Relaxed structures: Cd3SSeTe

Films of Cd3SSeTe with (010) faces were cut to different thicknesses. Each has the bulk's composition, and bare surfaces. Indices refer to the conventional cell of the ordered crystal (Imm2). On the tetragonal axes of the simpler crystal in which S and Se aren't told apart, (010) is of the type {100}. The in-plane lattice was held at the bulk's, and all atoms relaxed.

The (010) surface of Cd3SSeTe (Imm2), 4.4 Å film, relaxed in PBE (VASP):
12
Lattice="18.6484 0 0 0 4.4308 0 0 0 15.216" pbc="T T F"
Te 17.174 0 5.482
Se 10.302 0 6.287
Cd 15.803 2.215 6.465
S 4.461 0 7.321
Cd 12.691 0 7.32
Cd 9.501 2.215 7.491
Cd 0.177 0 7.725
Cd 3.367 2.215 7.896
S 13.786 2.215 7.895
Cd 6.479 0 8.751
Se 0.977 2.215 8.929
Te 7.849 2.215 9.734

The (010) surface of Cd3SSeTe (Imm2), 6.6 Å film, relaxed in PBE (VASP):
18
Lattice="18.6484 0 0 0 4.4308 0 0 0 17.4319" pbc="T T F"
Te 17.042 0 6.183
Se 11.068 0 6.334
S 4.481 0 6.507
Cd 9.77 2.215 6.881
Cd 3.348 2.215 6.954
Cd 15.583 2.215 6.965
Cd 5.802 0 8.716
Cd 12.314 0 8.716
Cd 18.395 0 8.716
Se 1.353 2.215 8.716
Te 7.621 2.215 8.716
S 13.752 2.215 8.716
Cd 3.348 2.215 10.478
Cd 15.583 2.215 10.466
Cd 9.77 2.215 10.551
S 4.481 0 10.925
Se 11.068 0 11.098
Te 17.042 0 11.249

The (010) surface of Cd3SSeTe (Imm2), 11.1 Å film, relaxed in PBE (VASP):
30
Lattice="18.6484 0 0 0 4.4308 0 0 0 21.8639" pbc="T T F"
Te 17.016 0 6.141
Se 11.127 0 6.301
S 4.571 0 6.542
Cd 9.851 2.215 6.887
Cd 3.484 2.215 7.03
Cd 15.656 2.215 7.114
Cd 18.57 0 8.509
Cd 12.395 0 8.648
Cd 5.892 0 8.732
Se 1.472 2.215 8.732
Te 7.675 2.215 8.657
S 13.785 2.215 8.797
S 4.473 0 10.932
Se 10.931 0 10.932
Te 17.001 0 10.932
Cd 3.029 2.215 10.932
Cd 9.379 2.215 10.932
Cd 15.235 2.215 10.932
Cd 5.892 0 13.132
Se 1.472 2.215 13.132
S 13.785 2.215 13.067
Cd 12.395 0 13.216
Te 7.675 2.215 13.206
Cd 18.57 0 13.355
Cd 15.656 2.215 14.75
Cd 3.484 2.215 14.834
Cd 9.851 2.215 14.977
S 4.571 0 15.322
Se 11.127 0 15.563
Te 17.016 0 15.722
